Zn4P2BrCl (I-4)

Zn4P2BrCl was built from Zn2PBr (I-42d) by replacing 50% of the Br by Cl in an ordered pattern.

Method
Structure relaxed by PBEsol in the program GPAW. Relaxed separately: the hybrid HSE06 (VASP) and the machine-learned potential SevenNet-0.

Computing times, on virtual CPUs of a shared AMD EPYC server
Method | k-points | One run
PBEsol (GPAW) | 7×7×7 | 6.4 min on 2 CPUs
r2SCAN (GPAW) | 7×7×7 | 6.1 min on 8 CPUs
PBE0-1/3 (VASP) | 3×3×3 | not given
HSE06 (VASP) | 3×3×3 | not given
SevenNet-0 | n/a | under 1 s on 1 CPU
One run is the wall time to compute the 8-atom cell from scratch, at fixed geometry with those k-points, plus any analysis of its bands, orbitals and charges, which differs between methods. Semilocal runs correct the energies, forces and stresses of PBE0-1/3 (VASP) and HSE06 (VASP) for a coarse k-mesh, and a single run's time leaves them out.

The formation energy's elemental references include the Br2 molecule and orthorhombic P. The HSE06 k-mesh is coarse, which can put its gap about 0.05 eV off.

Structure
The crystal is tetragonal (I-4). Its primitive cell in extended XYZ format, in Å:
8
Lattice="-2.784 2.784 5.7056 2.784 -2.784 5.7056 2.784 2.784 -5.7056" pbc="T T T"
P 0 2.784 2.853
P 0 0 0
Zn 1.421 1.705 4.255
Zn 1.705 -1.421 7.156
Zn 1.363 1.079 -1.451
Zn 1.079 4.205 1.451
Cl 2.784 0 2.853
Br 0 0 5.706

Zn has 1 Br at 2.65, 1 Cl at 2.59 and 2 P at 2.26 to 2.27 Å.

Properties
Property | PBEsol | HSE06 | SevenNet-0
Band gap (eV) | 1.73 | 2.78 | n/a
Formation energy (eV/atom) | −0.490 | −0.602 | −0.503
Volume per atom (Å³) | 22.11 | 23.28 | 24.08
Bulk modulus (GPa) | 49 | n/a | n/a
Harmonic-mean electron mass (m_e) | 0.168 | 0.200 | n/a
Harmonic-mean hole mass (m_e) | 0.75 | 0.81 | n/a

In PBEsol the gap is indirect; the conduction edge is mainly Zn s and P s. PBE0-1/3 typically makes a semiconductor's gap 1.1 eV too wide. The hybrid PBE0-1/3 in the program VASP disagrees on the band gap, giving 4.01 eV. mBEEF in the program VASP has no result, as its relaxation didn't settle in 14 steps.

Stability
At 0 K, PBEsol finds no imaginary vibration at the zone centre, though SevenNet-0 finds it unstable, with imaginary vibration at the zone centre (down to 67i cm⁻¹).